Computed properties of TiTa2NbC4 (Pmm2)

The starting structure is that of TaC (Fm-3m), with 1/4 of the Ta replaced by Nb and 1/4 of the Ta replaced by Ti in one ordered arrangement.

We optimised the atoms and lattice with plane-wave r2SCAN, keeping the symmetry. For comparison we relaxed it with PBEsol.

Computing times, on virtual CPUs of a shared AMD EPYC server
Method | k-points | One run
r2SCAN | 11×8×6 | 78 s on 1 CPU
PBEsol | 11×8×6 | 51 s on 1 CPU
r2SCAN+SOC | 11×8×6 | 3.4 min on 1 CPU
HSE06 | 9×7×5 | 2 min on 2 CPUs
HISS | 9×7×5 | 2.1 min on 2 CPUs
One run is the wall time to compute the 8-atom cell from scratch, at fixed geometry with those k-points, plus any analysis of its bands, orbitals and charges, which differs between methods.

The formation energy's elemental references include diamond-cubic C. The resistivity is only the part that phonons cause in a perfect, ordered crystal, by the Boltzmann equation with harmonic phonons and no thermal expansion. In tests, half of 74 compounds measured 1.1 to 2 times r2SCAN's value, or 1.2 to 2.1 times PBEsol's, in part from their defects. A quarter measured more, carbides often several times as much, and a few about a third less than was computed. Spin-orbit coupling is left out, and can matter with Ta: in tests with Ta, W, Re, Ir and Pt, leaving it out put the resistivity 4 to 36% low. The mean over directions is the inverse of the mean conductivity, and is near a polycrystal's value.

Property | Method and value
Formation energy (eV/atom) | r2SCAN gives −0.846, PBEsol gives −0.769
Volume per atom (Å³) | r2SCAN gives 10.93, PBEsol gives 10.72
Resistivity from phonons at 300 K (mean over directions), in μΩ cm | r2SCAN gives 21.4, PBEsol gives 17.1
Bulk modulus (GPa) | PBEsol gives 319

It has no band gap in r2SCAN, and the states at the Fermi level are mainly Ta d, C p, Ti d and Nb d. It has none in HSE06 or HISS either.

At 0 K, r2SCAN finds no imaginary vibration in a supercell of 192 atoms.

The crystal is orthorhombic (Pmm2). Its primitive cell in extended XYZ format, in Å:
8
Lattice="3.137 0 0 0 4.4414 0 0 0 6.2734" pbc="T T T"
C 0 2.221 3.115
C 1.568 0 1.58
C 0 2.221 0.023
C 1.568 0 4.688
Ti 0 0 3.149
Nb 1.568 2.221 4.678
Ta 0 0 6.258
Ta 1.568 2.221 1.601